Orthorhombic BiGaO3 from first principles

The starting structure is a calculated one from the Open Quantum Materials Database.

We optimised the atoms and lattice with plane-wave HSE06 in our DFT code, keeping the symmetry. We then ran SCAN+rVV10 (VASP) on the result. For comparison we relaxed it with r2SCAN (our DFT code) and the machine-learned potential SevenNet-0.

Computing times, on virtual CPUs of a shared AMD EPYC server
Method | k-points | One run
HSE06 (our DFT code) | 4×3×4 | 79 s on 2 CPUs
HSE06 (VASP) | 3×2×3 | not given
r2SCAN (our DFT code) | 4×3×4 | 44 s on 1 CPU
SCAN+rVV10 (VASP) | 4×3×4 | not given
r2SCAN+D3(BJ) (our DFT code) | 4×3×4 | 25 s on 1 CPU
N12-SX (VASP) | 3×2×3 | not given
SevenNet-0 | n/a | under 1 s on 1 CPU
One run is the wall time to compute the 20-atom cell from scratch, at fixed geometry with those k-points, plus any analysis of its bands, orbitals and charges, which differs between methods. Semilocal runs correct the energies, forces and stresses of HSE06 (VASP) and N12-SX (VASP) for a coarse k-mesh, and a single run's time leaves them out.

Spin-orbit coupling is left out of the properties listed below, though the crystal holds Bi. SCAN+rVV10 is the meta-GGA SCAN with nonlocal correlation for dispersion forces. SCAN+rVV10 typically makes a semiconductor's gap 0.8 eV too narrow.

data_BiGaO3
_symmetry_space_group_name_H-M 'Pnma'
_symmetry_Int_Tables_number 62
_cell_length_a 5.584
_cell_length_b 7.721
_cell_length_c 5.389
_cell_angle_alpha 90
_cell_angle_beta 90
_cell_angle_gamma 90
loop_
_atom_site_label
_atom_site_fract_x
_atom_site_fract_y
_atom_site_fract_z
O1 0.0245 0.75 0.0888
O2 0.2982 0.042 0.1984
Ga1 0 0 0
Bi1 0.0498 0.25 0.493

Ga has 6 O at 1.99 to 2.01 Å; Bi has 8 O at 2.29 to 2.65 Å.

Property | Method and value
Band gap (eV) | HSE06 gives 4.09, r2SCAN gives 3.38, SCAN+rVV10 gives 3.24
Formation energy (eV/atom) | HSE06 gives −1.447, r2SCAN gives −1.627, SevenNet-0 gives −1.517
Volume per atom (Å³) | HSE06 gives 11.62, r2SCAN gives 11.67, SevenNet-0 gives 12.07
Bulk modulus (GPa) | SevenNet-0 gives 157
Harmonic-mean hole mass (m_e) | r2SCAN gives 1.23
Shear modulus (GPa) | SevenNet-0 gives 63
Debye temperature from elasticity (K) | SevenNet-0 gives 385

In HSE06 the gap is indirect; the conduction edge is mainly Bi p and O p.

A sample of this composition has been made, with a cell that fits Pcca (Belik et al., 2006).

At 0 K, PBEsol in our DFT code finds a vibration that is very soft or unstable.